Relaxed structures: PbS

In PbS at 1.5 GPa, every S atom was replaced by Se or Te. Each began in the structure of PbS, and the atoms and the lattice relaxed at 1.5 GPa within its symmetry.

PbSe (P21/m), at 1.5 GPa, relaxed in r2SCAN:
{"group": "P2_1/m", "cell": {"a": 6.027, "b": 4.105, "c": 10.289, "beta": 98.87}, "sites": [["Pb", "2e", 0.2235, 0.75, 0.4074], ["Pb", "2e", 0.2461, 0.25, 0.8988], ["Se", "2e", 0.073, 0.25, 0.1628], ["Se", "2e", 0.2778, 0.25, 0.6074]]}

PbTe (P21/m), at 1.5 GPa, relaxed in r2SCAN:
{"group": "P2_1/m", "cell": {"a": 4.569, "b": 4.57, "c": 6.462, "beta": 90.03}, "sites": [["Pb", "2e", 0.2501, 0.75, 0.75], ["Te", "2e", 0.2499, 0.75, 0.25]]}

PbTe (P21/m), at 1.5 GPa, relaxed in PBEsol:
{"group": "P2_1/m", "cell": {"a": 6.377, "b": 4.507, "c": 9.02, "beta": 90.03}, "sites": [["Pb", "2e", 0.25, 0.25, 0.375], ["Pb", "2e", 0.25, 0.25, 0.875], ["Te", "2e", 0.2499, 0.75, 0.625], ["Te", "2e", 0.2501, 0.75, 0.125]]}
